Relaxed structures: CsPbCl3

The crystal structure of CsPbCl3 was changed from Pm-3m to I4/mcm, Pnma or Amm2. The composition was held, and the atoms and the lattice relaxed within each structure's symmetry.

CsPbCl3 (I4/mcm), relaxed in PBEsol (Quantum ESPRESSO):
{"group": "I4/mcm", "cell": {"a": 7.767, "c": 11.373}, "sites": [["Cl", "4a", 0, 0, 0.25], ["Cl", "8h", 0.1861, 0.3139, 0.5], ["Cs", "4b", 0, 0.5, 0.25], ["Pb", "4c", 0, 0, 0]]}

CsPbCl3 (Amm2), relaxed in PBEsol (Quantum ESPRESSO):
{"group": "Amm2", "cell": {"a": 5.686, "b": 10.985, "c": 10.985}, "sites": [["Cl", "2a", 0, 0, 0.3053], ["Cl", "2a", 0, 0, 0.6782], ["Cl", "4d", 0, 0.1864, 0.9928], ["Cl", "4e", 0.5, 0.249, 0.2423], ["Cs", "2b", 0.5, 0, 0.4921], ["Cs", "2b", 0.5, 0, 0.9968], ["Pb", "4d", 0, 0.2497, 0.7427]]}
